Computed properties of Sc2Ag3Zn4 (Fmmm)

This crystal was built from Sc2Cu3Zn4 (Fmmm) by replacing Cu by Ag.

How was it computed?
Structure relaxed by r2SCAN in our DFT code. Also run on that structure: the hybrid HSE06 (our DFT code). Relaxed separately: PBEsol (our DFT code) and the machine-learned potential PET-OMat-S.

Computing times, on virtual CPUs of a shared AMD EPYC server
Method | k-points | One run
r2SCAN (our DFT code) | 7×7×7 | 96 s on 1 CPU
r2SCAN (GPAW) | 7×7×7 | not given
PBEsol (our DFT code) | 7×7×7 | 47 s on 1 CPU
r2SCAN-L (VASP) | 7×7×7 | not given
r2SCAN (our DFT code, second run) | 7×7×7 | 56 s on 1 CPU
HSE06 (our DFT code) | 7×7×7 | 72 s on 8 CPUs
HSE12s (our DFT code) | 7×7×7 | 58 s on 8 CPUs
PET-OMat-S | n/a | under 1 s on 1 CPU
One run is the wall time to compute the 9-atom cell from scratch, at fixed geometry with those k-points, plus any analysis of its bands, orbitals and charges, which differs between methods.

A machine-learned potential finds that this structure, once disturbed, distorts and gains at least 23 meV per atom. HSE06 tends to make a metal's bands too wide and its moments too large, so a GGA is often nearer to measurement. The density of states is a broadened average over interpolated bands, and can be 20% or more from the value at the Fermi level itself.

What does the calculation predict?
Property | r2SCAN | HSE06 | PBEsol | PET-OMat-S
Formation energy (eV/atom) | −0.121 | n/a | −0.140 | −0.138
Volume per atom (Å³) | 17.62 | n/a | 17.22 | 18.26
Density of states at E_F (states/eV per atom) | 0.54 | 0.43 | 0.59 | n/a

It has no band gap in r2SCAN. It has none in HSE06 or HSE12s either. With 10×10×10 k-points in place of 7×7×7, r2SCAN gives a density of states at E_F of 0.59 states/eV per atom.

What is known of its stability?
At 0 K, PBEsol finds a vibration that is very soft or unstable.

Where are the atoms?
{"space_group": "Fmmm (No. 69)", "abc_angstrom": [5.186, 9.4, 13.014], "angles": [90, 90, 90], "sites": [["Sc", "8i", 0, 0, 0.3678], ["Ag", "4a", 0, 0, 0], ["Ag", "8e", 0.25, 0.25, 0], ["Zn", "16m", 0, 0.1612, 0.1765]]}